Relaxed structures: RuCo

In RuCo, every Co atom was replaced by Ni, Cu, Rh or Ir. Each began in the structure of RuCo, and the atoms and the lattice relaxed within its symmetry.

RuRh (P3m1), relaxed in PBEsol:
{"group": "P3m1", "cell": {"a": 2.691, "c": 17.118}, "sites": [["Rh", "1a", 0, 0, 0.1876], ["Rh", "1a", 0, 0, 0.6897], ["Rh", "1a", 0, 0, 0.9378], ["Rh", "1c", "2/3", "1/3", 0.5599], ["Ru", "1a", 0, 0, 0.4352], ["Ru", "1c", "2/3", "1/3", 0.0622], ["Ru", "1c", "2/3", "1/3", 0.3144], ["Ru", "1c", "2/3", "1/3", 0.8131]]}

RuIr (P3m1), relaxed in PBEsol:
{"group": "P3m1", "cell": {"a": 2.71, "c": 17.228}, "sites": [["Ir", "1a", 0, 0, 0.188], ["Ir", "1a", 0, 0, 0.6895], ["Ir", "1a", 0, 0, 0.9382], ["Ir", "1c", "2/3", "1/3", 0.5593], ["Ru", "1a", 0, 0, 0.4348], ["Ru", "1c", "2/3", "1/3", 0.0628], ["Ru", "1c", "2/3", "1/3", 0.3141], ["Ru", "1c", "2/3", "1/3", 0.8133]]}

RuRh (P3m1), held on the lattice of RuCo, relaxed in PBEsol:
{"group": "P3m1", "cell": {"a": 2.614, "c": 16.136}, "sites": [["Rh", "1a", 0, 0, 0.1876], ["Rh", "1a", 0, 0, 0.6888], ["Rh", "1a", 0, 0, 0.9375], ["Rh", "1c", "2/3", "1/3", 0.5611], ["Ru", "1a", 0, 0, 0.4363], ["Ru", "1c", "2/3", "1/3", 0.0622], ["Ru", "1c", "2/3", "1/3", 0.3137], ["Ru", "1c", "2/3", "1/3", 0.8128]]}
